Relaxed structures: ScB2

The amount of Sr in ScB2 was varied, by putting it in place of one Sc atom in cells of 24 and 12 atoms. In each cell the atoms and the lattice relaxed.

ScB2 (P6/mmm), relaxed in SG4 (VASP):
{"group": "P6/mmm", "cell": {"a": 3.128, "c": 3.484}, "sites": [["B", "2d", "1/3", "2/3", 0.5], ["Sc", "1a", 0, 0, 0]]}

ScB2 (P6/mmm), relaxed in HISS (our DFT code):
{"group": "P6/mmm", "cell": {"a": 3.129, "c": 3.504}, "sites": [["B", "2d", "1/3", "2/3", 0.5], ["Sc", "1a", 0, 0, 0]]}

ScB2 (P6/mmm), relaxed in optB88-vdW (CP2K):
{"group": "P6/mmm", "cell": {"a": 3.135, "c": 3.526}, "sites": [["B", "2d", "1/3", "2/3", 0.5], ["Sc", "1a", 0, 0, 0]]}

Sr substituting for Sc in ScB2 (P6/mmm), 12.5% Sr, relaxed in r2SCAN (our DFT code):
{"group": "P6/mmm", "cell": {"a": 6.35, "c": 7.257}, "sites": [["B", "4h", "1/3", "2/3", 0.2551], ["B", "12o", 0.1703, 0.3407, 0.2617], ["Sc", "1b", 0, 0, 0.5], ["Sc", "3f", 0, 0.5, 0], ["Sc", "3g", 0, 0.5, 0.5], ["Sr", "1a", 0, 0, 0]]}

Sr substituting for Sc in ScB2 (P6/mmm), 12.5% Sr, relaxed in PBEsol (our DFT code):
{"group": "P6/mmm", "cell": {"a": 6.312, "c": 7.173}, "sites": [["B", "4h", "1/3", "2/3", 0.2552], ["B", "12o", 0.17, 0.34, 0.2618], ["Sc", "1b", 0, 0, 0.5], ["Sc", "3f", 0, 0.5, 0], ["Sc", "3g", 0, 0.5, 0.5], ["Sr", "1a", 0, 0, 0]]}

Sr substituting for Sc in ScB2 (P6/mmm), 12.5% Sr, relaxed in SG4 (VASP):
{"group": "P6/mmm", "cell": {"a": 6.314, "c": 7.175}, "sites": [["B", "4h", "1/3", "2/3", 0.2551], ["B", "12o", 0.1699, 0.3399, 0.2617], ["Sc", "1b", 0, 0, 0.5], ["Sc", "3f", 0, 0.5, 0], ["Sc", "3g", 0, 0.5, 0.5], ["Sr", "1a", 0, 0, 0]]}

Sr substituting for Sc in ScB2 (P6/mmm), 12.5% Sr, relaxed in r2SCAN+SOC (our DFT code):
{"group": "P6/mmm", "cell": {"a": 6.35, "c": 7.257}, "sites": [["B", "4h", "1/3", "2/3", 0.2551], ["B", "12o", 0.1703, 0.3405, 0.2617], ["Sc", "1b", 0, 0, 0.5], ["Sc", "3f", 0, 0.5, 0], ["Sc", "3g", 0, 0.5, 0.5], ["Sr", "1a", 0, 0, 0]]}

Sr substituting for Sc in ScB2 (P6/mmm), 12.5% Sr, relaxed in HSE06 (our DFT code):
{"group": "P6/mmm", "cell": {"a": 6.338, "c": 7.221}, "sites": [["B", "4h", "1/3", "2/3", 0.2552], ["B", "12o", 0.1703, 0.3406, 0.2613], ["Sc", "1b", 0, 0, 0.5], ["Sc", "3f", 0, 0.5, 0], ["Sc", "3g", 0, 0.5, 0.5], ["Sr", "1a", 0, 0, 0]]}

Sr substituting for Sc in ScB2 (P6/mmm), 12.5% Sr, relaxed in HISS (our DFT code):
{"group": "P6/mmm", "cell": {"a": 6.322, "c": 7.211}, "sites": [["B", "4h", "1/3", "2/3", 0.2553], ["B", "12o", 0.1703, 0.3407, 0.2612], ["Sc", "1b", 0, 0, 0.5], ["Sc", "3f", 0, 0.5, 0], ["Sc", "3g", 0, 0.5, 0.5], ["Sr", "1a", 0, 0, 0]]}

Sr substituting for Sc in ScB2 (P6/mmm), 25% Sr, relaxed in r2SCAN (our DFT code):
{"group": "Fmmm", "cell": {"a": 6.402, "b": 7.455, "c": 11.166}, "sites": [["B", "16j", 0.25, 0.25, 0.0902], ["B", "16m", 0, 0.2441, 0.3302], ["Sc", "4b", 0, 0, 0.5], ["Sc", "8d", 0.25, 0, 0.25], ["Sr", "4a", 0, 0, 0]]}

Sr substituting for Sc in ScB2 (P6/mmm), 25% Sr, relaxed in PBEsol (our DFT code):
{"group": "Fmmm", "cell": {"a": 6.36, "b": 7.377, "c": 11.068}, "sites": [["B", "16j", 0.25, 0.25, 0.0891], ["B", "16m", 0, 0.244, 0.3305], ["Sc", "4b", 0, 0, 0.5], ["Sc", "8d", 0.25, 0, 0.25], ["Sr", "4a", 0, 0, 0]]}

Sr substituting for Sc in ScB2 (P6/mmm), 25% Sr, relaxed in SG4 (VASP):
{"group": "Fmmm", "cell": {"a": 6.363, "b": 7.379, "c": 11.069}, "sites": [["B", "16j", 0.25, 0.25, 0.089], ["B", "16m", 0, 0.244, 0.3305], ["Sc", "4b", 0, 0, 0.5], ["Sc", "8d", 0.25, 0, 0.25], ["Sr", "4a", 0, 0, 0]]}

Sr substituting for Sc in ScB2 (P6/mmm), 25% Sr, relaxed in r2SCAN+SOC (our DFT code):
{"group": "Fmmm", "cell": {"a": 6.403, "b": 7.455, "c": 11.165}, "sites": [["B", "16j", 0.25, 0.25, 0.0902], ["B", "16m", 0, 0.2441, 0.3302], ["Sc", "4b", 0, 0, 0.5], ["Sc", "8d", 0.25, 0, 0.25], ["Sr", "4a", 0, 0, 0]]}

Sr substituting for Sc in ScB2 (P6/mmm), 25% Sr, relaxed in HSE06 (our DFT code):
{"group": "Fmmm", "cell": {"a": 6.396, "b": 7.409, "c": 11.137}, "sites": [["B", "16j", 0.25, 0.25, 0.0893], ["B", "16m", 0, 0.2443, 0.3301], ["Sc", "4b", 0, 0, 0.5], ["Sc", "8d", 0.25, 0, 0.25], ["Sr", "4a", 0, 0, 0]]}

Sr substituting for Sc in ScB2 (P6/mmm), 25% Sr, relaxed in HISS (our DFT code):
{"group": "Fmmm", "cell": {"a": 6.38, "b": 7.399, "c": 11.108}, "sites": [["B", "16j", 0.25, 0.25, 0.0893], ["B", "16m", 0, 0.2445, 0.3301], ["Sc", "4b", 0, 0, 0.5], ["Sc", "8d", 0.25, 0, 0.25], ["Sr", "4a", 0, 0, 0]]}

Sr substituting for Sc in ScB2 (P6/mmm), 25% Sr, relaxed in optB88-vdW (CP2K):
{"group": "Fmmm", "cell": {"a": 6.38, "b": 7.462, "c": 11.16}, "sites": [["B", "16j", 0.25, 0.25, 0.0909], ["B", "16m", 0, 0.2444, 0.3301], ["Sc", "4b", 0, 0, 0.5], ["Sc", "8d", 0.25, 0, 0.25], ["Sr", "4a", 0, 0, 0]]}
